Ba2SbCl (R-3m)

Ba2SbCl was derived from Ba2PCl (R-3m) by replacing P by Sb.

We optimised the atoms and lattice with plane-wave PBEsol in VASP, keeping the symmetry. We then ran the hybrid PBE0@PBE (GPAW) on the result. For comparison we relaxed it with the machine-learned potential PET-OMAD-S.

Computing times, on virtual CPUs of a shared Intel Xeon server
Method | k-points | One run
PBEsol (VASP) | 8×8×8 | not given
rSCAN (VASP) | 8×8×8 | not given
PBE0@PBE (GPAW) | 4×4×4 | 7.5 min on 4 CPUs
PET-OMAD-S | n/a | under 1 s on 1 CPU
One run is the wall time to compute the 4-atom cell from scratch, at fixed geometry with those k-points, plus any analysis of its bands, orbitals and charges, which differs between methods.

Spin-orbit coupling is left out of the properties listed below, though the crystal holds Sb. The thermal expansion is from quasi-harmonic theory to first order, for the perfect crystal. Against 85 measured crystals, PBEsol's mean coefficient was typically 8% off in insulators and 12% in metals, mostly too low, and one time in ten a quarter off or more. The phonons were computed in supercells, with k-meshes of their own. The learned potential's expansion is only a rough guide: typically 10% off PBEsol's, and at times a third or more.

Property | Method and value
Band gap (eV) | PBEsol gives 0.72, PBE0@PBE gives 2.02
Formation energy (eV/atom) | PBEsol gives −1.631, PET-OMAD-S gives −1.612
Volume per atom (Å³) | PBEsol gives 38.07, PET-OMAD-S gives 38.60
Mean linear thermal expansion coefficient at 300 K (10⁻⁶/K) | PBEsol gives 27.3, PET-OMAD-S gives 26.8

In PBEsol the gap is indirect; the valence edge is mainly Sb p; the conduction edge is mainly Ba d.

At 0 K, PBEsol finds no imaginary vibration at the zone centre.

The crystal is trigonal (R-3m). Its primitive cell in extended XYZ format, in Å:
4
Lattice="4.9032 0 0 -2.4516 -4.2463 0 0 2.8309 -7.3139" pbc="T T T"
Sb 2.452 1.415 -3.657
Cl 0 0 0
Ba 0 0 -5.479
Ba 2.452 -1.415 -1.835